Relaxed structures: Rb2Pd3Se4

Films of Rb2Pd3Se4 with (010) faces were cut to different thicknesses. Each has the bulk's composition, and bare surfaces. Indices refer to the conventional cell of the ordered crystal (Fddd). The in-plane lattice was held at the bulk's, and all atoms relaxed.

The (010) surface of Rb2Pd3Se4 (Fddd), 5.7 Å film, relaxed in r2SCAN (VASP):
18
Lattice="14.1708 -0.0318 0 -1.4318 6.239 0 0 0 17.7351" pbc="T T F"
Pd -0.716 3.12 6.393
Rb 2.643 0.455 6.97
Rb 10.096 5.752 6.97
Se 4.829 2.807 7.621
Se 7.91 3.4 7.621
Se 11.872 2.754 8.11
Se 0.867 3.454 8.11
Pd 6.702 1.516 8.53
Pd 6.037 4.692 8.53
Pd -0.332 1.588 9.205
Pd 13.071 4.619 9.205
Se 8.668 0.318 9.625
Se 4.071 5.889 9.625
Se 1.541 0.297 10.114
Se 11.198 5.91 10.114
Rb 3.727 2.648 10.765
Rb 9.012 3.559 10.765
Pd 7.085 -0.016 11.342

The (010) surface of Rb2Pd3Se4 (Fddd), 5.7 Å film, relaxed in PBE (VASP):
18
Lattice="14.4515 -0.0033 0 -1.4475 6.3074 0 0 0 17.7351" pbc="T T F"
Pd -0.724 3.154 6.349
Rb 2.678 0.49 6.989
Rb 10.326 5.814 6.989
Se 4.969 2.842 7.598
Se 8.035 3.462 7.598
Se 12.157 2.813 8.11
Se 0.847 3.491 8.11
Pd 6.849 1.549 8.529
Pd 6.155 4.755 8.529
Pd -0.347 1.603 9.206
Pd 13.351 4.701 9.206
Se 8.796 0.336 9.626
Se 4.208 5.968 9.626
Se 1.533 0.31 10.138
Se 11.471 5.994 10.138
Rb 3.824 2.662 10.746
Rb 9.18 3.642 10.746
Pd 7.226 -0.002 11.386

The (010) surface of Rb2Pd3Se4 (Fddd), 8.5 Å film, relaxed in r2SCAN (VASP):
27
Lattice="14.1708 -0.0318 0 -1.4318 6.239 0 0 0 20.5677" pbc="T T F"
Se 4.774 2.728 6.792
Se 7.965 3.479 6.792
Pd 6.754 1.461 7.429
Pd 5.985 4.747 7.429
Rb 2.256 0.47 7.611
Rb 10.483 5.737 7.611
Pd -0.716 3.12 7.733
Se 8.702 0.349 8.444
Se 4.037 5.858 8.444
Se 11.769 2.725 9.362
Se 0.97 3.482 9.362
Pd 7.085 -0.016 10.284
Pd 13.793 1.524 10.284
Rb 4.439 2.661 10.284
Rb 8.3 3.547 10.284
Pd -1.054 4.684 10.284
Se 1.675 0.409 11.206
Se 11.064 5.798 11.206
Se 8.7 0.361 12.124
Se 4.039 5.847 12.124
Pd 0 0 12.835
Rb 11.22 2.527 12.956
Rb 1.519 3.68 12.956
Pd 6.74 1.457 13.139
Pd 5.999 4.75 13.139
Se 4.77 2.746 13.776
Se 7.969 3.461 13.776

The (010) surface of Rb2Pd3Se4 (Fddd), 8.5 Å film, relaxed in PBE (VASP):
27
Lattice="14.4515 -0.0033 0 -1.4475 6.3074 0 0 0 20.5677" pbc="T T F"
Se 4.907 2.769 6.769
Se 8.097 3.535 6.769
Pd 6.894 1.498 7.426
Pd 6.11 4.806 7.426
Rb 2.322 0.474 7.581
Rb 10.682 5.83 7.581
Pd -0.724 3.154 7.696
Se 8.85 0.359 8.425
Se 4.154 5.945 8.425
Se 12.045 2.792 9.367
Se 0.959 3.513 9.367
Pd 7.226 -0.002 10.284
Pd 14.07 1.569 10.284
Rb 4.534 2.7 10.284
Rb 8.47 3.604 10.284
Pd -1.066 4.735 10.284
Se 1.671 0.411 11.2
Se 11.333 5.893 11.2
Se 8.845 0.382 12.142
Se 4.159 5.922 12.142
Pd 0 0 12.871
Rb 11.431 2.564 12.986
Rb 1.573 3.74 12.986
Pd 6.871 1.492 13.141
Pd 6.133 4.812 13.141
Se 4.899 2.801 13.798
Se 8.105 3.503 13.798

The (010) surface of Rb2Pd3Se4 (Fddd), 11.3 Å film, relaxed in r2SCAN (VASP):
36
Lattice="14.1708 -0.0318 0 -1.4318 6.239 0 0 0 23.4003" pbc="T T F"
Se 4.788 2.736 7.017
Se 7.951 3.471 7.017
Pd -0.716 3.12 7.419
Rb 2.338 0.437 7.49
Rb 10.401 5.77 7.49
Pd 6.756 1.449 7.656
Pd 5.983 4.758 7.656
Se 8.686 0.348 8.715
Se 4.053 5.86 8.715
Se 11.791 2.74 9.104
Se 0.948 3.467 9.104
Pd 13.792 1.531 10.028
Pd -1.053 4.676 10.028
Rb 4.398 2.625 10.503
Rb 8.341 3.582 10.503
Pd 7.085 -0.016 10.564
Se 1.588 0.391 10.974
Se 11.151 5.816 10.974
Se 8.673 0.375 12.426
Se 4.066 5.832 12.426
Pd 0 0 12.836
Rb 11.484 2.609 12.898
Rb 1.255 3.598 12.898
Pd 6.706 1.547 13.372
Pd 6.033 4.66 13.372
Se 4.706 2.756 14.296
Se 8.033 3.451 14.296
Se 1.601 0.363 14.685
Se 11.138 5.844 14.685
Pd -0.33 1.465 15.745
Pd 13.069 4.742 15.745
Rb 9.423 0.421 15.91
Rb 3.316 5.786 15.91
Pd 6.369 3.104 15.982
Se 11.874 2.72 16.384
Se 0.865 3.487 16.384

The (010) surface of Rb2Pd3Se4 (Fddd), 11.3 Å film, relaxed in PBE (VASP):
36
Lattice="14.4515 -0.0033 0 -1.4475 6.3074 0 0 0 23.4003" pbc="T T F"
Se 4.917 2.775 6.991
Se 8.087 3.529 6.991
Pd -0.724 3.154 7.373
Rb 2.392 0.461 7.457
Rb 10.612 5.843 7.457
Pd 6.897 1.482 7.632
Pd 6.107 4.822 7.632
Se 8.834 0.358 8.687
Se 4.17 5.946 8.687
Se 12.061 2.801 9.078
Se 0.943 3.503 9.078
Pd 14.065 1.579 10.007
Pd -1.061 4.725 10.007
Rb 4.51 2.658 10.497
Rb 8.494 3.646 10.497
Pd 7.226 -0.002 10.555
Se 1.583 0.394 10.963
Se 11.421 5.91 10.963
Se 8.809 0.392 12.438
Se 4.195 5.912 12.438
Pd 0 0 12.845
Rb 11.736 2.656 12.903
Rb 1.268 3.648 12.903
Pd 6.839 1.581 13.393
Pd 6.165 4.723 13.393
Se 4.835 2.803 14.323
Se 8.169 3.501 14.323
Se 1.608 0.36 14.714
Se 11.396 5.944 14.714
Pd -0.328 1.483 15.768
Pd 13.332 4.821 15.768
Rb 9.618 0.459 15.943
Rb 3.386 5.845 15.943
Pd 6.502 3.152 16.027
Se 12.143 2.773 16.409
Se 0.861 3.531 16.409
